Crystal record: Sn2ZrTiO6 (P4/mmm)

Sn2ZrTiO6 was modelled from Pb2ZrTiO6 (P4/mmm; itself made from PbTiO3 by substitution) by replacing Pb by Sn.

We optimised the atoms and lattice with plane-wave PBEsol in Quantum ESPRESSO, keeping the symmetry. We then ran the hybrid HSE06 (VASP) and LDA+U (VASP; U = 3 eV on Ti d) on the result. For comparison we relaxed it with the machine-learned potential SevenNet-l3i5.

Computing times, on virtual CPUs of a shared server
Method | k-points | One run
PBEsol (Quantum ESPRESSO) | 4×4×6 | 2.2 min on 4 CPUs
LDA+U (VASP) | 4×4×6 | not given
mBJ (VASP) | 4×4×6 | not given
HSE06 (VASP) | 2×2×3 | not given
SevenNet-l3i5 | n/a | under 1 s on 1 CPU
One run is the wall time to compute the 10-atom cell from scratch, at fixed geometry with those k-points, plus any analysis of its bands, orbitals and charges, which differs between methods.

A machine-learned potential finds that this structure, once disturbed, distorts and gains at least 112 meV per atom.

Property | Method and value
Band gap (eV) | PBEsol gives 1.52, HSE06 gives 2.49, LDA+U gives 1.54
Formation energy (eV/atom) | PBEsol gives −2.325, SevenNet-l3i5 gives −2.208
Volume per atom (Å³) | PBEsol gives 12.93, SevenNet-l3i5 gives 13.54
Bulk modulus (GPa) | SevenNet-l3i5 gives 162
Harmonic-mean electron mass (m_e) | LDA+U gives 0.245
Harmonic-mean hole mass (m_e) | LDA+U gives 0.35

In PBEsol the gap is direct; the valence edge is mainly O p and Sn s; the conduction edge is mainly Sn p and O s.

At 0 K, SevenNet-l3i5 finds it unstable, with imaginary vibration at the zone centre (down to 300i cm⁻¹).

The crystal is tetragonal (P4/mmm). Its primitive cell in extended XYZ format, in Å:
10
Lattice="5.6557 0 0 0 5.6557 0 0 0 4.041" pbc="T T T"
O 0 0 0
O 4.194 4.194 2.02
O 1.462 4.194 2.02
O 2.828 2.828 0
O 1.462 1.462 2.02
O 4.194 1.462 2.02
Ti 2.828 2.828 2.02
Zr 0 0 2.02
Sn 0 2.828 0
Sn 2.828 0 0

Zr has 6 O at 2.02 to 2.07 Å; Ti has 6 O at 1.93 to 2.02 Å.